Relaxed structures: NaLi3H4

Biaxial strain was applied to NaLi3H4 in the (100) plane. Positive strain is tensile. Indices refer to the conventional cell of the ordered crystal (Pmmm). On the cubic axes of the simpler crystal in which Li and Na aren't told apart, (100) is of the type {110}. The atoms and the rest of the lattice relaxed, so that the only stress is the imposed one.

NaLi3H4 (Pmmm), relaxed in PBEsol (GPAW):
{"group": "Pmmm", "cell": {"a": 2.97, "b": 4.249, "c": 6.024}, "sites": [["H", "1e", 0, 0.5, 0], ["H", "1g", 0, 0.5, 0.5], ["H", "2s", 0.5, 0, 0.2788], ["Li", "1c", 0, 0, 0.5], ["Li", "2t", 0.5, 0.5, 0.2652], ["Na", "1a", 0, 0, 0]]}

NaLi3H4 (Pmmm), -1.5% biaxial strain in the (100) plane, relaxed in PBE (VASP):
{"group": "Pmmm", "cell": {"a": 2.989, "b": 4.208, "c": 5.961}, "sites": [["H", "1e", 0, 0.5, 0], ["H", "1g", 0, 0.5, 0.5], ["H", "2s", 0.5, 0, 0.28], ["Li", "1c", 0, 0, 0.5], ["Li", "2t", 0.5, 0.5, 0.2662], ["Na", "1a", 0, 0, 0]]}

NaLi3H4 (Pmmm), -1.5% biaxial strain in the (100) plane, relaxed in PBEsol (GPAW):
{"group": "Pmmm", "cell": {"a": 2.981, "b": 4.185, "c": 5.934}, "sites": [["H", "1e", 0, 0.5, 0], ["H", "1g", 0, 0.5, 0.5], ["H", "2s", 0.5, 0, 0.2789], ["Li", "1c", 0, 0, 0.5], ["Li", "2t", 0.5, 0.5, 0.2648], ["Na", "1a", 0, 0, 0]]}

NaLi3H4 (Pmmm), -0.75% biaxial strain in the (100) plane, relaxed in PBE (VASP):
{"group": "Pmmm", "cell": {"a": 2.983, "b": 4.24, "c": 6.006}, "sites": [["H", "1e", 0, 0.5, 0], ["H", "1g", 0, 0.5, 0.5], ["H", "2s", 0.5, 0, 0.28], ["Li", "1c", 0, 0, 0.5], ["Li", "2t", 0.5, 0.5, 0.2665], ["Na", "1a", 0, 0, 0]]}

NaLi3H4 (Pmmm), -0.75% biaxial strain in the (100) plane, relaxed in PBEsol (GPAW):
{"group": "Pmmm", "cell": {"a": 2.975, "b": 4.217, "c": 5.979}, "sites": [["H", "1e", 0, 0.5, 0], ["H", "1g", 0, 0.5, 0.5], ["H", "2s", 0.5, 0, 0.2789], ["Li", "1c", 0, 0, 0.5], ["Li", "2t", 0.5, 0.5, 0.265], ["Na", "1a", 0, 0, 0]]}

NaLi3H4 (Pmmm), +0.75% biaxial strain in the (100) plane, relaxed in PBE (VASP):
{"group": "Pmmm", "cell": {"a": 2.975, "b": 4.304, "c": 6.097}, "sites": [["H", "1e", 0, 0.5, 0], ["H", "1g", 0, 0.5, 0.5], ["H", "2s", 0.5, 0, 0.28], ["Li", "1c", 0, 0, 0.5], ["Li", "2t", 0.5, 0.5, 0.2669], ["Na", "1a", 0, 0, 0]]}

NaLi3H4 (Pmmm), +0.75% biaxial strain in the (100) plane, relaxed in PBEsol (GPAW):
{"group": "Pmmm", "cell": {"a": 2.965, "b": 4.281, "c": 6.069}, "sites": [["H", "1e", 0, 0.5, 0], ["H", "1g", 0, 0.5, 0.5], ["H", "2s", 0.5, 0, 0.2788], ["Li", "1c", 0, 0, 0.5], ["Li", "2t", 0.5, 0.5, 0.2655], ["Na", "1a", 0, 0, 0]]}

NaLi3H4 (Pmmm), +1.5% biaxial strain in the (100) plane, relaxed in PBE (VASP):
{"group": "Pmmm", "cell": {"a": 2.971, "b": 4.336, "c": 6.142}, "sites": [["H", "1e", 0, 0.5, 0], ["H", "1g", 0, 0.5, 0.5], ["H", "2s", 0.5, 0, 0.28], ["Li", "1c", 0, 0, 0.5], ["Li", "2t", 0.5, 0.5, 0.2672], ["Na", "1a", 0, 0, 0]]}

NaLi3H4 (Pmmm), +1.5% biaxial strain in the (100) plane, relaxed in PBEsol (GPAW):
{"group": "Pmmm", "cell": {"a": 2.961, "b": 4.313, "c": 6.114}, "sites": [["H", "1e", 0, 0.5, 0], ["H", "1g", 0, 0.5, 0.5], ["H", "2s", 0.5, 0, 0.2788], ["Li", "1c", 0, 0, 0.5], ["Li", "2t", 0.5, 0.5, 0.2657], ["Na", "1a", 0, 0, 0]]}

NaLi3H4 (Pmmm), +1.5% biaxial strain in the (100) plane, other dimensions held, relaxed in PBE (VASP):
{"group": "Pmmm", "cell": {"a": 2.979, "b": 4.336, "c": 6.142}, "sites": [["H", "1e", 0, 0.5, 0], ["H", "1g", 0, 0.5, 0.5], ["H", "2s", 0.5, 0, 0.2799], ["Li", "1c", 0, 0, 0.5], ["Li", "2t", 0.5, 0.5, 0.2671], ["Na", "1a", 0, 0, 0]]}

NaLi3H4 (Pmmm), +1.5% biaxial strain in the (100) plane, other dimensions held, relaxed in PBEsol (GPAW):
{"group": "Pmmm", "cell": {"a": 2.97, "b": 4.313, "c": 6.114}, "sites": [["H", "1e", 0, 0.5, 0], ["H", "1g", 0, 0.5, 0.5], ["H", "2s", 0.5, 0, 0.2787], ["Li", "1c", 0, 0, 0.5], ["Li", "2t", 0.5, 0.5, 0.2657], ["Na", "1a", 0, 0, 0]]}
